Crystal record: TiRhCoAl (Pmmm)

The starting structure is that of TiCo3 (Pm-3m), with 1/3 of the Co replaced by Rh and 1/3 of the Co replaced by Al in one ordered arrangement.

Method
VASP relaxed the cell in PBEsol, with PBE PAW potentials (Al, Ti_sv, Co, Rh_pv), a 450 eV cutoff, Gaussian smearing of 0.1 eV. A copy was also relaxed with the machine-learned potential PET-OMat-S.

Computing times, on virtual CPUs of a shared server
Method | k-points | One run
PBEsol (VASP) | 13×9×9 | 3.6 min on 1 CPU
LAK (VASP) | 13×9×9 | 7.7 min on 2 CPUs
PET-OMat-S | n/a | under 1 s on 1 CPU
One run is the wall time to compute the 4-atom cell from scratch, at fixed geometry with those k-points, plus any analysis of its bands, orbitals and charges, which differs between methods.

The plasma energy is the unscreened one, from the bands' slopes on the Fermi surface, which was sampled on a fine grid of its own, and not on the k-mesh. It is not the plasmon's energy, which is shifted by transitions between bands. Among metals that have been measured, Drude fits to optical data mostly come within 10% of such values for simple and noble metals. They are up to about 40% lower for transition metals and their compounds, and lower still for strongly correlated ones. The mean over directions is a root mean square. Bulk TiRhCoAl was computed with parallel spins. At its relaxed geometry under PBEsol, the lower of two antiparallel starts ends within 15 meV per magnetic atom, so the true order is left open.

Structure
{"space_group": "Pmmm (No. 47)", "abc_angstrom": [2.98, 4.14, 4.209], "angles": [90, 90, 90], "sites": [["Al", "1g", 0, 0.5, 0.5], ["Ti", "1a", 0, 0, 0], ["Co", "1f", 0.5, 0.5, 0], ["Rh", "1d", 0.5, 0, 0.5]]}

Stability
At 0 K, PET-OMat-S finds no imaginary vibration in a supercell of 64 atoms.

Properties
Property | PBEsol | PET-OMat-S
Formation energy (eV/atom) | −0.726 | −0.719
Spin moment per atom (μB) | 0.15 | n/a
Volume per atom (Å³) | 12.98 | 13.48
Drude plasma energy (mean over directions), in eV | 3.98 | n/a

It has no band gap in PBEsol, and the states at the Fermi level are mainly Co d, Ti d and Rh d.